Relaxed structures: TaNb3Se2

In TaNb3Se2, a fraction x of the Ta atoms was replaced by V. Every composition used one cell of 12 atoms with 2 of these sites, and the atoms and the lattice relaxed.

TaNb3Se2 (P4mm), relaxed in SCAN+rVV10 (VASP):
{"group": "P4mm", "cell": {"a": 3.374, "c": 10.011}, "sites": [["Nb", "1a", 0, 0, 0.2404], ["Nb", "1b", 0.5, 0.5, 0.0756], ["Nb", "1b", 0.5, 0.5, 0.7592], ["Se", "1a", 0, 0, 0.6419], ["Se", "1b", 0.5, 0.5, 0.3578], ["Ta", "1a", 0, 0, 0.9252]]}

TaNb3Se2 (P4mm), relaxed in HSE06+D3(BJ) (our DFT code):
{"group": "P4mm", "cell": {"a": 3.328, "c": 9.318}, "sites": [["Nb", "1a", 0, 0, 0.2613], ["Nb", "1b", 0.5, 0.5, 0.0833], ["Nb", "1b", 0.5, 0.5, 0.7373], ["Se", "1a", 0, 0, 0.6191], ["Se", "1b", 0.5, 0.5, 0.3802], ["Ta", "1a", 0, 0, 0.9188]]}

TaNb6VSe4 (I4mm), relaxed in rVV10 (our DFT code):
{"group": "I4mm", "cell": {"a": 4.811, "c": 20.172}, "sites": [["Nb", "2a", 0, 0, 0.1314], ["Nb", "2a", 0, 0, 0.6318], ["Nb", "4b", 0, 0.5, 0.2142], ["Nb", "4b", 0, 0.5, 0.3682], ["Se", "2a", 0, 0, 0.4305], ["Se", "2a", 0, 0, 0.9262], ["Se", "4b", 0, 0.5, 0.0706], ["Ta", "2a", 0, 0, 0.2878], ["V", "2a", 0, 0, 0.7864]]}

TaNb6VSe4 (I4mm), relaxed in SCAN+rVV10 (VASP):
{"group": "I4mm", "cell": {"a": 4.746, "c": 19.901}, "sites": [["Nb", "2a", 0, 0, 0.1308], ["Nb", "2a", 0, 0, 0.6311], ["Nb", "4b", 0, 0.5, 0.2143], ["Nb", "4b", 0, 0.5, 0.3685], ["Se", "2a", 0, 0, 0.4296], ["Se", "2a", 0, 0, 0.9252], ["Se", "4b", 0, 0.5, 0.0716], ["Ta", "2a", 0, 0, 0.2878], ["V", "2a", 0, 0, 0.7866]]}

TaNb6VSe4 (I4mm), relaxed in HSE06+D3(BJ) (our DFT code):
{"group": "I4mm", "cell": {"a": 4.675, "c": 18.595}, "sites": [["Nb", "2a", 0, 0, 0.1218], ["Nb", "2a", 0, 0, 0.6214], ["Nb", "4b", 0, 0.5, 0.2114], ["Nb", "4b", 0, 0.5, 0.3775], ["Se", "2a", 0, 0, 0.4394], ["Se", "2a", 0, 0, 0.9365], ["Se", "4b", 0, 0.5, 0.0613], ["Ta", "2a", 0, 0, 0.2907], ["V", "2a", 0, 0, 0.7899]]}

Nb3VSe2 (P4mm), relaxed in r2SCAN+D3(BJ) (our DFT code):
{"group": "P4mm", "cell": {"a": 3.334, "c": 9.752}, "sites": [["Nb", "1a", 0, 0, 0.2388], ["Nb", "1b", 0.5, 0.5, 0.0682], ["Nb", "1b", 0.5, 0.5, 0.7636], ["Se", "1a", 0, 0, 0.6444], ["Se", "1b", 0.5, 0.5, 0.3605], ["V", "1a", 0, 0, 0.9245]]}

Nb3VSe2 (P4mm), relaxed in rVV10 (our DFT code):
{"group": "P4mm", "cell": {"a": 3.378, "c": 10.019}, "sites": [["Nb", "1a", 0, 0, 0.234], ["Nb", "1b", 0.5, 0.5, 0.067], ["Nb", "1b", 0.5, 0.5, 0.7682], ["Se", "1a", 0, 0, 0.6468], ["Se", "1b", 0.5, 0.5, 0.3581], ["V", "1a", 0, 0, 0.926]]}

Nb3VSe2 (P4mm), relaxed in HSE06+D3(BJ) (our DFT code):
{"group": "P4mm", "cell": {"a": 3.282, "c": 9.253}, "sites": [["Nb", "1a", 0, 0, 0.2523], ["Nb", "1b", 0.5, 0.5, 0.0713], ["Nb", "1b", 0.5, 0.5, 0.7519], ["Se", "1a", 0, 0, 0.6291], ["Se", "1b", 0.5, 0.5, 0.3756], ["V", "1a", 0, 0, 0.9198]]}
